Relaxed structures from a DFT study of interstitial Si in ZrO2 (Pca21)

They can include metastable forms and reference structures, such as a clean host or a free molecule. Learned potentials proposed many of the starting structures, and made any amorphous part.

A periodic cell (O128SiZr64, charge +3, atomic moments summing to 0.6 μB), relaxed in r2SCAN:
193
Lattice="0 10.1442 10.1948 0 10.1442 -10.1948 -10.5722 10.1442 0" pbc="T T T"
O -9.217 20.087 -8.96
O -1.226 10.372 -8.908
O -3.903 15.006 -8.92
O -6.53 15.414 -8.91
O -2.039 12.985 -8.427
O -7.268 18.142 -8.332
Zr -0.21 8.923 -7.652
Zr -2.867 11.263 -7.635
Zr -5.479 14.021 -7.643
Zr -8.102 16.39 -7.643
O -1.437 10.32 -6.368
O -4.107 15.024 -6.352
O -6.737 15.388 -6.363
O -9.345 20.089 -6.37
O -1.514 15.406 -6.34
O -0.709 7.955 -5.818
O -3.393 12.327 -5.831
O -6.022 13.024 -5.801
O -0.819 12.993 -5.82
O -8.642 17.385 -5.797
O -3.39 17.428 -5.847
O -6.007 18.073 -5.812
Zr -2.485 8.964 -5.089
Zr -5.151 11.325 -5.101
Zr -7.787 14.022 -5.091
Zr -10.419 16.388 -5.098
Zr -5.148 16.385 -5.09
Zr -10.438 21.473 -5.119
Zr -2.566 13.998 -5.029
Zr -7.763 19.041 -5.039
O -1.209 5.26 -3.812
O -3.869 9.965 -3.815
O -6.529 10.333 -3.819
O -1.205 10.362 -3.837
O -9.162 15.023 -3.789
O -3.882 15.041 -3.789
O -6.523 15.402 -3.817
O -1.219 15.384 -3.813
O -9.15 20.127 -3.838
O -3.857 20.098 -3.816
O -6.493 20.462 -3.806
O -9.125 25.205 -3.842
O -9.82 22.527 -3.398
O -1.924 7.977 -3.27
O -4.577 12.348 -3.286
O -9.855 17.419 -3.264
O -4.582 17.405 -3.266
O -1.941 18.092 -3.275
O -7.174 23.143 -3.298
O -7.24 13.041 -3.224
O -1.946 13.024 -3.242
O -7.223 18.097 -3.237
Zr -2.792 6.275 -2.551
Zr -5.459 8.97 -2.555
Zr -0.153 8.98 -2.573
Zr -8.103 11.316 -2.557
Zr -5.443 14.038 -2.56
Zr -0.154 14.026 -2.553
Zr -8.082 21.471 -2.556
Zr -0.163 3.883 -2.541
Zr -2.817 11.322 -2.541
Zr -8.107 16.4 -2.548
Zr -2.811 16.409 -2.527
Zr -5.427 19.102 -2.534
O -1.419 5.263 -1.281
O -4.074 9.945 -1.265
O -6.718 10.332 -1.261
O -1.43 10.312 -1.281
O -4.075 15.02 -1.25
O -6.695 15.423 -1.288
O -1.428 15.4 -1.264
O -9.35 20.098 -1.284
O -4.052 20.101 -1.266
O -6.705 20.483 -1.271
O -9.365 25.172 -1.28
O -9.347 15.025 -1.206
O -8.657 22.483 -0.764
O -0.722 2.894 -0.675
O -3.354 7.249 -0.701
O -6.017 7.939 -0.729
O -0.708 7.946 -0.733
O -8.674 12.319 -0.698
O -3.368 12.319 -0.716
O -6.01 13.015 -0.717
O -0.716 13.006 -0.747
O -8.646 17.387 -0.688
O -3.362 17.402 -0.707
O -5.993 18.099 -0.704
O -0.719 18.1 -0.728
O -3.377 22.484 -0.746
O -6 23.17 -0.717
O -8.657 27.539 -0.729
Zr -2.541 3.909 -0.071
Zr -10.448 11.305 -0.058
Zr -7.731 14.026 -0.135
Zr -5.15 6.233 -0.019
Zr -7.767 8.92 -0.04
Zr -2.499 8.961 -0.002
Zr -5.11 11.316 -0.002
Zr -2.483 14.026 -0.005
Zr -5.125 16.394 0.021
Zr -10.439 16.452 -0.014
Zr -7.762 19.117 -0.024
Zr -2.481 19.104 -0.015
Zr -10.419 21.462 -0.001
Zr -5.139 21.469 0.005
Zr -7.786 24.169 0.002
Zr -10.43 26.53 -0.001
O -1.313 5.307 1.25
O -3.861 9.955 1.287
O -6.487 10.282 1.277
O -1.219 10.312 1.273
O -3.853 15.024 1.292
O -6.513 15.313 1.284
O -1.226 15.394 1.282
O -9.16 20.058 1.275
O -3.88 20.069 1.28
O -6.522 20.456 1.277
O -9.164 25.166 1.279
O -9.04 14.775 1.446
O -4.616 7.25 1.809
O -1.94 7.95 1.828
O -4.621 12.337 1.836
O -7.322 12.891 1.831
O -1.94 13.014 1.817
O -9.863 17.295 1.848
O -7.214 18.083 1.815
O -1.95 18.109 1.817
O -4.616 22.443 1.843
O -9.869 22.458 1.815
O -7.24 23.16 1.82
O -9.882 27.537 1.835
O -4.597 17.377 1.856
O -9.797 12.496 2.047
Zr -2.888 6.295 2.54
Zr -0.167 8.937 2.539
Zr -8.031 10.977 2.534
Zr -0.162 14.018 2.549
Zr -2.792 16.385 2.544
Zr -8.102 21.455 2.544
Zr -0.592 3.924 2.567
Zr -5.419 8.926 2.575
Zr -2.799 11.326 2.554
Zr -5.395 14.052 2.602
Zr -8.025 16.452 2.575
Zr -5.448 19.101 2.553
Si -8.602 13.578 2.712
O -4.069 9.961 3.836
O -1.417 10.303 3.812
O -9.407 14.813 3.777
O -4.024 15.024 3.834
O -1.415 15.399 3.832
O -9.356 20.061 3.824
O -4.077 20.093 3.83
O -6.723 20.472 3.826
O -9.361 25.16 3.838
O -6.695 10.278 3.87
O -6.601 15.553 3.895
O -8.55 12.449 4.107
O -0.712 7.925 4.377
O -3.332 12.322 4.379
O -0.709 13.014 4.375
O -5.931 13.057 4.398
O -8.641 17.325 4.38
O -3.336 17.415 4.37
O -5.99 18.14 4.403
O -8.647 22.457 4.379
Zr -2.487 8.958 5.094
Zr -5.104 11.329 5.12
Zr -2.466 14.028 5.108
Zr -10.436 16.398 5.127
Zr -5.073 16.439 5.114
Zr -7.771 19.094 5.097
Zr -10.411 21.458 5.088
Zr -7.635 14.124 5.163
O -1.225 10.325 6.369
O -3.84 15.043 6.385
O -6.461 15.416 6.422
O -9.155 20.091 6.37
O -4.551 12.333 6.916
O -1.922 13.035 6.95
O -9.879 17.402 6.902
O -4.559 17.43 6.942
O -7.232 18.101 6.93
O -9.874 22.465 6.936
Zr -0.167 8.954 7.627
Zr -2.804 11.327 7.634
Zr -5.426 14.014 7.66
Zr -8.088 16.4 7.653
O -1.405 10.35 8.924
O -4.067 15.035 8.917
O -6.72 15.39 8.934
O -9.361 20.094 8.908

A periodic cell (O128SiZr64, charge +2), relaxed in r2SCAN:
193
Lattice="0 10.1442 10.1948 0 10.1442 -10.1948 -10.5722 10.1442 0" pbc="T T T"
O -1.234 10.319 -8.901
O -3.858 15.029 -8.914
O -6.491 15.384 -8.902
O -9.147 20.104 -8.937
O -1.935 13.018 -8.383
O -7.187 18.076 -8.392
Zr -8.081 16.411 -7.662
Zr -0.159 8.954 -7.647
Zr -2.808 11.337 -7.629
Zr -5.43 14.031 -7.629
O -1.426 10.334 -6.356
O -4.051 15.031 -6.366
O -6.707 15.41 -6.365
O -9.358 20.095 -6.376
O -0.714 7.946 -5.817
O -3.36 12.336 -5.812
O -5.988 13.032 -5.796
O -0.717 13.032 -5.826
O -8.643 17.402 -5.835
O -3.357 17.404 -5.829
O -5.996 18.099 -5.818
O -8.645 22.462 -5.823
Zr -2.489 8.955 -5.099
Zr -5.123 11.322 -5.082
Zr -7.761 14.042 -5.114
Zr -2.484 14.032 -5.114
Zr -10.414 16.392 -5.101
Zr -5.135 16.401 -5.095
Zr -7.778 19.097 -5.099
Zr -10.42 21.461 -5.106
O -9.21 25.203 -3.855
O -1.218 5.245 -3.825
O -3.857 9.965 -3.811
O -6.522 10.24 -3.846
O -1.224 10.331 -3.814
O -9.154 14.996 -3.82
O -3.871 15.004 -3.82
O -6.513 15.389 -3.818
O -1.213 15.446 -3.824
O -9.161 20.095 -3.821
O -3.886 20.075 -3.819
O -6.521 20.483 -3.819
O -1.945 7.952 -3.271
O -7.209 13.012 -3.267
O -1.954 13.04 -3.284
O -9.87 17.39 -3.276
O -4.594 17.385 -3.264
O -7.233 18.091 -3.274
O -1.969 18.055 -3.305
O -9.876 22.475 -3.271
O -4.595 12.312 -3.248
O -7.268 23.203 -3.232
Zr -0.164 3.87 -2.561
Zr -0.166 8.95 -2.555
Zr -0.211 13.998 -2.561
Zr -8.1 16.386 -2.556
Zr -2.807 6.265 -2.543
Zr -5.436 8.994 -2.49
Zr -2.799 11.316 -2.549
Zr -8.032 11.377 -2.485
Zr -5.444 14.031 -2.539
Zr -2.846 16.348 -2.546
Zr -5.472 19.096 -2.547
Zr -8.101 21.459 -2.548
O -1.421 5.242 -1.287
O -4.027 9.949 -1.268
O -1.418 10.329 -1.265
O -9.358 15.005 -1.278
O -4.06 15.028 -1.272
O -6.716 15.417 -1.272
O -1.415 15.404 -1.277
O -9.367 20.087 -1.268
O -4.118 20.099 -1.256
O -6.74 20.457 -1.278
O -9.338 25.094 -1.277
O -6.572 10.546 -1.189
O -1.553 20.475 -1.225
O -6.681 25.48 -1.22
O -3.395 22.51 -0.758
O -0.721 2.864 -0.735
O -3.336 7.248 -0.708
O -0.713 7.947 -0.724
O -5.942 7.982 -0.72
O -8.639 12.307 -0.704
O -3.336 12.348 -0.725
O -0.714 13.023 -0.732
O -5.965 13.106 -0.669
O -8.646 17.389 -0.721
O -3.384 17.4 -0.746
O -6.016 18.098 -0.703
O -0.798 18.09 -0.668
O -8.636 22.438 -0.688
O -6.012 23.14 -0.719
O -8.553 27.473 -0.698
Zr -2.49 3.893 -0.013
Zr -5.114 6.259 0.025
Zr -7.706 9.016 -0.034
Zr -2.475 8.961 0.005
Zr -10.452 11.334 0.038
Zr -5.076 11.373 0.029
Zr -7.761 14.035 0.002
Zr -2.474 14.047 0.008
Zr -10.415 16.389 -0.016
Zr -5.141 16.393 -0.01
Zr -7.789 19.097 -0.003
Zr -10.425 21.46 -0.005
Zr -5.146 21.463 -0.001
Zr -10.384 26.557 -0.012
Zr -2.569 19.063 0.073
Zr -7.767 24.11 0.059
O -1.228 5.254 1.267
O -3.847 9.973 1.285
O -6.491 10.334 1.303
O -1.213 10.328 1.288
O -9.158 15.02 1.269
O -3.874 15.031 1.285
O -6.524 15.422 1.289
O -1.214 15.425 1.27
O -9.17 20.091 1.292
O -3.884 20.124 1.301
O -6.527 20.478 1.259
O -9.152 25.174 1.272
O -4.556 7.262 1.82
O -1.926 7.963 1.848
O -9.87 12.323 1.824
O -7.23 13.032 1.839
O -1.927 13.039 1.825
O -9.879 17.391 1.824
O -4.567 17.427 1.788
O -9.863 22.49 1.826
O -4.58 22.482 1.829
O -9.868 27.553 1.801
O -4.568 12.349 1.878
O -7.246 18.124 1.869
O -1.966 18.108 1.88
O -7.218 23.167 1.86
Zr -0.166 3.876 2.52
Zr -2.808 6.262 2.534
Zr -0.163 8.95 2.549
Zr -5.455 8.953 2.539
Zr -8.086 11.307 2.532
Zr -0.159 14.056 2.528
Zr -8.103 16.39 2.531
Zr -5.432 19.118 2.506
Zr -8.117 21.478 2.529
Zr -2.792 11.34 2.555
Zr -5.464 14.043 2.553
Zr -2.818 16.39 2.56
O -1.402 5.274 3.816
O -4.062 9.948 3.822
O -6.714 10.322 3.83
O -1.416 10.325 3.828
O -9.36 15.011 3.806
O -4.085 15.028 3.843
O -6.731 15.408 3.85
O -1.433 15.384 3.823
O -4.071 20.094 3.837
O -6.679 20.513 3.776
O -9.353 25.164 3.823
O -9.345 20.106 3.858
O -8.698 17.404 4.347
O -5.996 18.085 4.315
O -0.709 7.957 4.418
O -3.348 12.319 4.402
O -6.011 13.017 4.384
O -0.711 13.012 4.368
O -3.37 17.389 4.392
O -8.641 22.462 4.393
Zr -7.713 19.096 4.878
Zr -10.448 16.355 5.007
Zr -2.516 8.97 5.053
Zr -5.14 11.3 5.073
Zr -7.765 13.99 5.074
Zr -2.5 14.036 5.1
Zr -5.13 16.398 5.116
Zr -10.428 21.522 5.088
O -1.28 10.373 6.373
O -3.861 15.033 6.389
O -6.489 15.339 6.399
O -9.048 19.88 6.471
O -7.281 17.878 6.73
O -4.613 12.317 6.905
O -1.941 13.026 6.924
O -4.616 17.426 6.934
O -9.854 22.395 6.927
O -9.678 17.624 7.283
Zr -2.876 11.361 7.636
Si -8.412 18.75 7.636
Zr -0.514 9.02 7.733
Zr -5.417 13.995 7.673
Zr -8.048 16.068 7.691
O -4.071 15.038 8.935
O -9.496 20.069 8.91

A periodic cell (O128SiZr64, charge +2), relaxed in r2SCAN:
193
Lattice="0 10.1442 10.1948 0 10.1442 -10.1948 -10.5722 10.1442 0" pbc="T T T"
O -1.223 10.344 -8.922
O -3.872 15.029 -8.908
O -6.527 15.399 -8.901
O -9.165 20.098 -8.917
O -1.932 13.024 -8.351
O -7.23 18.095 -8.345
Zr -0.167 8.961 -7.649
Zr -2.808 11.315 -7.646
Zr -5.45 14.034 -7.648
Zr -8.116 16.399 -7.642
O -1.43 10.318 -6.37
O -4.074 15.016 -6.36
O -6.703 15.43 -6.366
O -9.36 20.101 -6.372
O -0.714 7.938 -5.797
O -3.362 12.317 -5.812
O -6 13.032 -5.796
O -0.719 13.022 -5.826
O -8.662 17.408 -5.811
O -3.362 17.392 -5.822
O -6.002 18.104 -5.804
O -8.649 22.467 -5.819
Zr -7.733 14.051 -5.154
Zr -2.497 8.956 -5.104
Zr -5.11 11.322 -5.119
Zr -2.491 14.033 -5.107
Zr -10.389 16.418 -5.065
Zr -5.126 16.392 -5.085
Zr -7.776 19.124 -5.12
Zr -10.429 21.472 -5.093
O -1.435 5.358 -3.855
O -3.883 9.961 -3.821
O -6.512 10.298 -3.845
O -1.237 10.336 -3.821
O -3.857 15.016 -3.808
O -8.996 15.096 -3.789
O -6.458 15.346 -3.795
O -1.245 15.388 -3.823
O -9.169 20.084 -3.821
O -3.9 20.082 -3.82
O -6.54 20.481 -3.822
O -9.18 25.158 -3.798
O -4.655 12.316 -3.255
O -1.965 13.019 -3.271
O -4.594 17.398 -3.258
O -7.213 18.127 -3.301
O -1.957 18.096 -3.283
O -9.89 22.468 -3.266
O -7.26 23.176 -3.256
O -1.985 8 -3.243
O -7.431 12.984 -3.207
O -9.883 17.387 -3.242
Si -1.099 4.195 -2.666
Zr -2.99 6.376 -2.57
Zr -0.18 8.971 -2.553
Zr -8.05 11.014 -2.618
Zr -2.812 16.389 -2.556
Zr -5.447 19.12 -2.559
Zr -8.119 21.47 -2.552
Zr -5.457 8.961 -2.528
Zr -2.82 11.328 -2.549
Zr -5.44 14.028 -2.51
Zr -0.18 14.03 -2.544
Zr -8.032 16.523 -2.487
Zr -9.363 13.605 -2.311
O -1.629 5.159 -1.386
O -4.078 9.958 -1.264
O -1.439 10.324 -1.271
O -4.074 15.026 -1.268
O -1.444 15.402 -1.266
O -9.379 20.114 -1.272
O -4.063 20.109 -1.282
O -6.71 20.49 -1.277
O -6.7 10.303 -1.249
O -6.693 15.414 -1.233
O -9.384 25.16 -1.249
O -9.246 15.162 -1.075
O -8.616 12.378 -0.765
O -0.669 2.894 -0.732
O -3.411 7.288 -0.738
O -6.016 7.942 -0.721
O -0.747 7.918 -0.738
O -3.363 12.333 -0.72
O -5.989 13.038 -0.669
O -0.726 13.025 -0.713
O -3.354 17.409 -0.722
O -8.649 17.504 -0.721
O -6.01 18.101 -0.744
O -0.719 18.105 -0.718
O -8.65 22.469 -0.706
O -3.351 22.462 -0.717
O -6.013 23.177 -0.692
O -8.647 27.527 -0.683
Zr -5.176 6.241 0.016
Zr -7.78 8.922 0.036
Zr -2.496 8.966 -0.004
Zr -10.438 11.339 -0.012
Zr -5.12 11.321 0.014
Zr -2.487 14.033 0.009
Zr -5.102 16.428 -0.001
Zr -2.482 19.108 -0.003
Zr -7.764 19.163 0.011
Zr -10.423 21.481 0.001
Zr -5.139 21.485 -0.006
Zr -7.797 24.174 0.011
Zr -10.43 26.538 -0.001
Zr -2.524 3.837 0.052
Zr -10.389 16.475 0.084
Zr -7.655 14.085 0.171
O -1.212 5.251 1.227
O -3.869 9.95 1.282
O -6.514 10.328 1.289
O -1.238 10.331 1.272
O -3.853 15.039 1.284
O -6.463 15.415 1.327
O -1.222 15.402 1.286
O -9.161 20.115 1.279
O -3.869 20.108 1.271
O -6.51 20.499 1.28
O -9.169 25.167 1.306
O -9.11 15.051 1.379
O -4.588 7.258 1.836
O -1.929 7.938 1.805
O -4.574 12.324 1.831
O -9.843 12.353 1.798
O -9.853 17.426 1.844
O -4.567 17.423 1.816
O -7.225 18.113 1.829
O -1.935 18.116 1.829
O -4.572 22.489 1.823
O -9.875 27.55 1.838
O -7.191 13.018 1.887
O -1.947 13.033 1.853
O -9.885 22.474 1.852
O -7.237 23.186 1.87
Zr -2.817 6.258 2.548
Zr -0.183 8.981 2.548
Zr -2.813 11.319 2.543
Zr -2.797 16.422 2.539
Zr -5.449 19.116 2.528
Zr -0.151 3.894 2.553
Zr -5.448 8.953 2.561
Zr -8.114 11.305 2.555
Zr -5.422 14.008 2.579
Zr -0.176 14.033 2.567
Zr -8.074 16.426 2.606
Zr -8.104 21.483 2.558
O -1.431 5.259 3.809
O -4.075 9.958 3.832
O -6.715 10.34 3.828
O -1.435 10.321 3.811
O -4.07 15.039 3.808
O -6.718 15.385 3.844
O -1.425 15.406 3.821
O -9.35 20.093 3.805
O -4.066 20.087 3.82
O -6.701 20.487 3.822
O -9.375 15.027 3.869
O -9.354 25.161 3.87
O -6.015 18.076 4.334
O -0.719 7.958 4.374
O -3.381 12.332 4.373
O -5.989 13.044 4.415
O -0.76 13.022 4.425
O -8.656 17.38 4.405
O -3.37 17.393 4.389
O -8.666 22.478 4.411
Zr -2.573 14.065 5.001
Zr -7.757 19.067 5.043
Zr -2.504 8.956 5.084
Zr -5.154 11.325 5.11
Zr -7.803 14.027 5.115
Zr -10.446 16.391 5.119
Zr -5.176 16.374 5.071
Zr -10.442 21.442 5.062
O -9.188 19.912 6.317
O -1.303 10.343 6.352
O -3.966 15.032 6.352
O -6.56 15.425 6.384
O -4.667 17.43 6.878
O -4.629 12.294 6.959
O -2.145 13.172 6.989
O -9.922 17.354 6.979
O -7.258 18.125 6.952
O -9.932 22.1 6.968
Zr -0.205 8.946 7.628
Zr -2.852 11.289 7.645
Zr -5.492 14.033 7.645
Zr -8.123 16.402 7.653
O -1.434 10.329 8.915
O -4.165 15.049 8.933
O -6.764 15.393 8.937
O -9.333 20.072 8.916

A periodic cell (O64SiZr32, charge +4), relaxed in r2SCAN:
97
Lattice="10.5722 0 0 5.2861 -10.1442 0 5.2861 0 -10.1948" pbc="T T T"
Zr 18.635 -6.234 -10.173
Zr 10.686 -3.881 -10.193
Zr 8.062 -1.21 -10.189
Zr 13.349 -1.208 -10.169
Zr 10.662 -8.947 -10.12
O 14.622 -9.959 -8.935
O 11.942 -5.289 -8.91
O 17.241 -5.236 -8.917
O 9.322 -4.886 -8.916
O 14.591 -4.864 -8.933
O 6.682 -0.189 -8.922
O 11.936 -0.202 -8.947
O 19.872 -9.957 -8.833
O 16.545 -7.929 -8.379
O 13.954 -7.264 -8.438
O 5.985 -2.855 -8.378
O 11.264 -2.884 -8.374
O 8.634 -2.18 -8.38
O 11.263 -7.986 -8.278
O 8.631 -7.251 -8.319
O 13.915 -2.174 -8.329
Zr 18.25 -8.967 -7.78
Zr 13.112 -8.981 -7.732
Zr 10.42 -6.246 -7.681
Zr 15.663 -6.224 -7.657
Zr 7.758 -3.861 -7.69
Zr 13.013 -3.894 -7.682
Zr 5.138 -1.208 -7.656
Zr 10.413 -1.172 -7.648
O 14.444 -9.94 -6.355
O 11.784 -5.3 -6.352
O 6.476 -5.207 -6.378
O 9.182 -4.868 -6.393
O 14.439 -4.813 -6.371
O 6.603 -0.245 -6.389
O 11.773 -0.125 -6.366
O 9.021 -9.698 -6.218
O 12.653 -7.896 -5.888
O 12.491 -2.902 -5.851
O 15.224 -7.202 -5.807
O 7.235 -2.926 -5.793
O 9.886 -2.187 -5.826
O 4.564 -2.04 -5.79
O 7.311 -7.927 -5.718
O 9.835 -7.394 -5.642
Zr 11.232 -8.97 -5.086
Zr 13.435 -6.157 -5.078
Zr 7.975 -5.905 -5.105
Zr 10.75 -3.895 -5.103
Zr 5.398 -3.782 -5.09
Zr 13.276 -1.258 -5.085
Zr 8.16 -1.248 -5.097
Zr 15.935 -8.949 -5.04
Si 8.708 -8.475 -4.993
O 9.313 -9.674 -3.916
O 14.656 -9.965 -3.775
O 6.662 -5.157 -3.788
O 12.002 -5.213 -3.817
O 9.32 -4.905 -3.821
O 14.628 -4.82 -3.807
O 6.785 -0.17 -3.784
O 12.032 -0.1 -3.802
O 8.502 -7.419 -3.602
O 11.373 -7.911 -3.272
O 13.927 -7.24 -3.288
O 5.983 -2.805 -3.266
O 11.312 -2.827 -3.325
O 8.661 -2.204 -3.266
O 3.34 -2.098 -3.289
O 5.938 -7.931 -3.201
Zr 10.441 -6.237 -2.564
Zr 5.084 -6.231 -2.515
Zr 7.74 -3.823 -2.483
Zr 13.052 -3.846 -2.54
Zr 5.108 -1.155 -2.531
Zr 10.406 -1.194 -2.517
Zr 13.113 -8.916 -2.441
Zr 7.642 -8.933 -2.343
O 9.095 -9.995 -1.286
O 11.759 -5.269 -1.291
O 6.484 -5.248 -1.253
O 3.82 -4.878 -1.258
O 9.144 -4.893 -1.289
O 6.461 -0.157 -1.271
O 14.409 -9.968 -1.193
O 1.158 -0.166 -1.228
O 9.725 -7.344 -0.927
O 4.551 -2.199 -0.772
O 12.459 -7.946 -0.659
O 4.512 -7.268 -0.706
O 1.891 -2.878 -0.739
O 7.191 -2.884 -0.694
O 9.825 -2.204 -0.725
O 7.129 -7.929 -0.634
Zr 10.674 -8.948 -0.035
Zr 8.071 -6.212 -0.003
Zr 10.701 -3.893 -0.02

A periodic cell (O128SiZr64, charge +4), relaxed in r2SCAN:
193
Lattice="0 10.1442 10.1948 0 10.1442 -10.1948 -10.5722 10.1442 0" pbc="T T T"
O -1.21 10.329 -8.926
O -3.87 15.018 -8.91
O -6.523 15.401 -8.903
O -9.149 20.105 -8.906
O -1.909 13.023 -8.408
O -7.218 18.099 -8.349
Zr -8.095 16.396 -7.655
Zr -0.141 8.973 -7.64
Zr -2.786 11.336 -7.641
Zr -5.435 14.032 -7.63
O -1.406 10.336 -6.366
O -4.046 15.04 -6.366
O -6.69 15.438 -6.359
O -9.345 20.109 -6.36
O -0.692 7.961 -5.811
O -3.326 12.341 -5.818
O -0.701 13.047 -5.821
O -5.951 13.07 -5.786
O -8.623 17.393 -5.819
O -3.35 17.4 -5.842
O -5.977 18.125 -5.792
O -8.63 22.495 -5.828
Zr -2.47 8.968 -5.094
Zr -5.091 11.339 -5.093
Zr -2.47 14.048 -5.094
Zr -7.696 14.108 -5.074
Zr -10.364 16.436 -5.096
Zr -5.12 16.402 -5.102
Zr -7.775 19.11 -5.094
Zr -10.406 21.485 -5.091
O -1.23 5.235 -3.814
O -3.836 9.971 -3.812
O -6.471 10.34 -3.799
O -1.21 10.34 -3.809
O -9.123 15.051 -3.809
O -3.85 15.056 -3.812
O -6.48 15.426 -3.805
O -1.215 15.449 -3.812
O -9.142 20.11 -3.81
O -3.83 20.162 -3.8
O -6.511 20.467 -3.8
O -9.156 25.199 -3.828
O -1.924 7.965 -3.252
O -7.184 13.041 -3.269
O -1.929 13.053 -3.257
O -9.858 17.407 -3.264
O -4.524 17.459 -3.31
O -7.215 18.1 -3.263
O -1.917 18.192 -3.269
O -9.866 22.488 -3.26
O -7.238 23.177 -3.273
O -4.55 12.341 -3.25
Zr -0.107 3.903 -2.552
Zr -2.809 6.323 -2.482
Zr -5.425 8.976 -2.537
Zr -0.15 8.976 -2.549
Zr -2.787 11.338 -2.54
Zr -8.005 11.366 -2.465
Zr -5.419 14.034 -2.544
Zr -0.163 14.044 -2.548
Zr -8.073 16.414 -2.535
Zr -2.791 16.409 -2.545
Zr -5.463 19.091 -2.534
Zr -8.105 21.481 -2.529
O -1.405 5.24 -1.281
O -4.051 9.962 -1.268
O -9.363 15.001 -1.278
O -4.046 15.041 -1.269
O -6.702 15.399 -1.26
O -1.421 15.412 -1.266
O -9.359 20.098 -1.263
O -6.728 20.472 -1.254
O -9.347 25.178 -1.27
O -6.694 10.321 -1.232
O -1.409 10.339 -1.243
O -4.108 20.114 -1.233
O -0.799 2.796 -0.902
O -3.349 7.258 -0.683
O -0.714 7.946 -0.714
O -5.99 7.956 -0.71
O -3.339 12.319 -0.665
O -8.644 12.35 -0.697
O -6 13.012 -0.73
O -0.701 13.042 -0.69
O -8.643 17.384 -0.715
O -3.35 17.416 -0.733
O -6.003 18.084 -0.737
O -0.693 18.091 -0.742
O -8.649 22.469 -0.693
O -3.402 22.507 -0.672
O -6.02 23.179 -0.72
O -8.638 27.559 -0.724
Zr -2.476 3.925 0.016
Zr -5.15 6.258 0.021
Zr -7.764 8.946 0.029
Zr -2.464 8.96 -0.003
Zr -10.415 11.334 0.006
Zr -5.134 11.319 -0.005
Zr -7.754 14.045 0.015
Zr -2.474 14.039 0.004
Zr -10.411 16.393 -0.015
Zr -5.119 16.396 -0.003
Zr -7.776 19.086 -0.008
Zr -2.488 19.091 0.023
Zr -10.409 21.475 0.007
Zr -5.174 21.496 0.038
Zr -7.77 24.18 -0.003
Zr -10.402 26.538 -0.006
O -1.221 5.262 1.269
O -3.885 9.927 1.254
O -6.504 10.34 1.305
O -1.232 10.334 1.335
O -3.862 15.028 1.288
O -9.143 15.051 1.275
O -6.502 15.418 1.283
O -1.214 15.401 1.273
O -9.155 20.092 1.265
O -3.859 20.111 1.287
O -6.51 20.459 1.276
O -9.168 25.15 1.286
O -4.581 7.256 1.85
O -9.856 12.356 1.798
O -7.207 13.041 1.837
O -9.864 17.415 1.825
O -4.55 17.418 1.818
O -7.209 18.104 1.835
O -1.914 18.101 1.818
O -7.192 23.156 1.801
O -9.855 27.545 1.827
O -1.925 7.975 1.865
O -4.567 12.335 1.855
O -1.919 13.038 1.89
O -9.852 22.457 1.881
O -4.585 22.466 1.862
Zr -2.853 11.308 2.411
Zr -2.808 6.241 2.525
Zr -0.133 8.914 2.534
Zr -8.091 11.332 2.549
Zr -5.47 14.046 2.54
Zr -0.125 14.046 2.5
Zr -8.07 16.402 2.549
Zr -2.803 16.431 2.515
Zr -5.415 19.123 2.537
Zr -8.025 21.443 2.472
Zr -0.149 3.897 2.561
Zr -5.453 8.96 2.569
O -1.407 5.301 3.829
O -4.07 10.021 3.828
O -9.348 15.048 3.828
O -4.077 15.047 3.829
O -6.704 15.407 3.835
O -1.36 15.414 3.798
O -9.242 20.047 3.799
O -4.037 20.085 3.836
O -6.662 20.494 3.826
O -9.347 25.131 3.846
O -6.722 10.343 3.854
O -1.522 10.583 3.974
O -8.505 22.523 4.313
O -0.704 8.072 4.404
O -5.938 13.036 4.392
O -8.631 17.407 4.384
O -3.309 17.352 4.411
O -5.956 18.105 4.36
O -3.246 12.349 4.486
O -0.729 12.884 4.552
Zr -2.543 8.87 5.121
Zr -5.2 11.312 5.148
Zr -7.773 14.039 5.104
Zr -2.556 14.38 5.089
Zr -10.4 16.416 5.09
Zr -5.151 16.429 5.126
Zr -7.674 19.055 5.095
Zr -9.918 21.438 5.114
Si -1.852 11.808 5.202
O -1.263 10.611 6.278
O -3.873 15.089 6.422
O -6.507 15.404 6.387
O -9.076 20.094 6.412
O -2.049 12.863 6.597
O -9.86 17.43 6.932
O -4.566 17.431 6.936
O -7.185 18.079 6.904
O -9.756 22.514 6.913
O -4.629 12.334 6.985
Zr -8.084 16.401 7.649
Zr -0.133 8.936 7.697
Zr -5.476 14.04 7.674
Zr -2.906 11.325 7.837
O -1.449 10.282 8.902
O -4.069 15.034 8.945
O -6.718 15.412 8.937
O -9.358 20.126 8.938
